Relaxed structures: FeAl6

In FeAl6, a fraction x of the Al atoms was replaced by Cd. Every composition used one cell of 14 atoms with 12 of these sites, and the atoms and the lattice relaxed.

FeAl6 (Cmcm), relaxed in r2SCAN (VASP):
{"group": "Cmcm", "cell": {"a": 7.372, "b": 6.404, "c": 8.667}, "sites": [["Al", "8e", 0.1769, 0, 0], ["Al", "8f", 0, 0.3522, 0.0983], ["Al", "8g", 0.1819, 0.2913, 0.75], ["Fe", "4c", 0, 0.0381, 0.25]]}

FeAl5Cd (Ama2), relaxed in PBEsol (VASP):
{"group": "Ama2", "cell": {"a": 8.669, "b": 6.598, "c": 7.643}, "sites": [["Al", "4a", 0, 0, 0.1748], ["Al", "4a", 0, 0, 0.8321], ["Al", "4b", 0.25, 0.2773, 0.814], ["Al", "8c", 0.0975, 0.1449, 0.4988], ["Cd", "4b", 0.25, 0.294, 0.1747], ["Fe", "4b", 0.25, 0.4465, 0.5067]]}

FeAl2Cd4 (C2/m), spin-polarized, relaxed in PBEsol (VASP):
{"group": "C2/m", "cell": {"a": 7.023, "b": 8.13, "c": 8.875, "beta": 93.84}, "sites": [["Al", "4h", 0, 0.1598, 0.5], ["Al", "4i", 0.1667, 0.5, 0.0849], ["Cd", "4g", 0, 0.1827, 0], ["Cd", "4i", 0.1415, 0.5, 0.4064], ["Cd", "8j", 0.2205, 0.3143, 0.7413], ["Fe", "4i", 0.0469, 0, 0.7394]]}

Fe2AlCd11 (Cm), spin-polarized, relaxed in PBEsol (VASP):
{"group": "Cm", "cell": {"a": 7.096, "b": 8.277, "c": 9.16, "beta": 91.28}, "sites": [["Al", "2a", 0.3248, 0, 0.4113], ["Cd", "2a", 0.1461, 0.5, 0.5812], ["Cd", "2a", 0.1536, 0.5, 0.9049], ["Cd", "2a", 0.3567, 0, 0.0983], ["Cd", "4b", 0.0043, 0.1772, 0.0008], ["Cd", "4b", 0.2194, 0.3159, 0.2493], ["Cd", "4b", 0.2846, 0.1865, 0.7502], ["Cd", "4b", 0.4945, 0.3172, 0.4994], ["Fe", "2a", 0.0438, 0, 0.2569], ["Fe", "2a", 0.4694, 0.5, 0.7478]]}

FeCd6 (Cmcm), spin-polarized, relaxed in PBEsol (VASP):
{"group": "Cmcm", "cell": {"a": 8.277, "b": 7.292, "c": 9.077}, "sites": [["Cd", "8e", 0.1818, 0, 0], ["Cd", "8f", 0, 0.3392, 0.0856], ["Cd", "8g", 0.1855, 0.2821, 0.75], ["Fe", "4c", 0, 0.0292, 0.25]]}
